Relaxed structures: LiGaS2

Films of LiGaS2 with (100) faces were cut to different thicknesses. Each has the bulk's composition, and bare surfaces. Indices refer to the conventional cell of the ordered crystal (Pmn21). On the cubic axes of the simpler crystal in which Li and Ga aren't told apart, (100) is of the type {110}. The in-plane lattice was held at the bulk's, and all atoms relaxed.

The (100) surface of LiGaS2 (Pmn21), 5.7 Å film, relaxed in PBEsol (GPAW):
12
Lattice="7.9507 0 0 0 5.3623 0 0 0 16.8041" pbc="T T F"
S 6.878 3.479 6.254
S 3.051 3.294 6.444
Li 0.968 4.673 6.682
Ga 4.997 4.333 6.827
S 4.93 0.716 8.402
S 1.017 0.901 8.402
Ga 2.894 2.067 8.402
Li 7.05 2.294 8.402
Ga 4.997 4.333 9.977
Li 0.968 4.673 10.122
S 3.051 3.294 10.36
S 6.878 3.479 10.55

The (100) surface of LiGaS2 (Pmn21), 9.5 Å film, relaxed in PBEsol (GPAW):
20
Lattice="7.9507 0 0 0 5.3623 0 0 0 20.6081" pbc="T T F"
S 6.87 3.487 6.165
S 3.082 3.273 6.486
Li 0.981 4.591 6.657
Ga 5.031 4.291 6.914
Li 7.068 2.219 8.233
S 1.033 0.821 8.348
S 4.935 0.705 8.434
Ga 2.902 1.973 8.365
S 3.012 3.357 10.304
S 6.826 3.421 10.304
Ga 4.996 4.634 10.304
Li 0.846 4.854 10.304
S 4.935 0.705 12.174
Ga 2.902 1.973 12.243
S 1.033 0.821 12.261
Li 7.068 2.219 12.376
Ga 5.031 4.291 13.694
Li 0.981 4.591 13.951
S 3.082 3.273 14.122
S 6.87 3.487 14.443

The (100) surface of LiGaS2 (Pmn21), 13.3 Å film, relaxed in PBEsol (GPAW):
28
Lattice="7.9507 0 0 0 5.3623 0 0 0 24.4122" pbc="T T F"
S 6.87 3.516 6.115
S 3.105 3.268 6.509
Li 0.996 4.575 6.642
Ga 5.052 4.292 6.941
Li 7.062 2.194 8.144
S 1.035 0.817 8.322
Ga 2.913 1.952 8.368
S 4.937 0.688 8.479
S 6.835 3.412 10.201
Li 0.858 4.815 10.246
S 3.008 3.34 10.323
Ga 4.999 4.598 10.349
S 1.054 0.744 12.206
S 4.921 0.682 12.206
Ga 2.899 1.916 12.206
Li 7.069 2.157 12.206
S 3.008 3.34 14.089
Ga 4.999 4.598 14.063
S 6.835 3.412 14.211
Li 0.858 4.815 14.166
S 4.937 0.688 15.933
Ga 2.913 1.952 16.044
S 1.035 0.817 16.09
Li 7.062 2.194 16.268
Ga 5.052 4.292 17.471
Li 0.996 4.575 17.77
S 3.105 3.268 17.904
S 6.87 3.516 18.297

The (100) surface of LiGaS2 (Pmn21), 17.1 Å film, relaxed in PBEsol (GPAW):
36
Lattice="7.9507 0 0 0 5.3623 0 0 0 28.2162" pbc="T T F"
S 6.871 3.537 6.095
S 3.115 3.272 6.52
Li 1.003 4.577 6.638
Ga 5.061 4.298 6.954
Li 7.062 2.189 8.105
S 1.037 0.821 8.317
Ga 2.917 1.952 8.374
S 4.938 0.691 8.495
S 6.835 3.414 10.156
Li 0.864 4.805 10.23
S 3.013 3.335 10.336
Ga 5.001 4.595 10.362
Li 7.056 2.128 12.131
S 1.057 0.74 12.184
S 4.919 0.658 12.238
Ga 2.909 1.897 12.206
S 3.015 3.321 14.108
S 6.861 3.406 14.108
Ga 5.01 4.566 14.108
Li 0.884 4.773 14.108
S 1.057 0.74 16.032
S 4.919 0.658 15.978
Ga 2.909 1.897 16.011
Li 7.056 2.128 16.085
S 3.013 3.335 17.881
Ga 5.001 4.595 17.854
Li 0.864 4.805 17.987
S 6.835 3.414 18.061
S 4.938 0.691 19.721
Ga 2.917 1.952 19.843
S 1.037 0.821 19.899
Li 7.062 2.189 20.111
Ga 5.061 4.298 21.262
Li 1.003 4.577 21.578
S 3.115 3.272 21.696
S 6.871 3.537 22.121
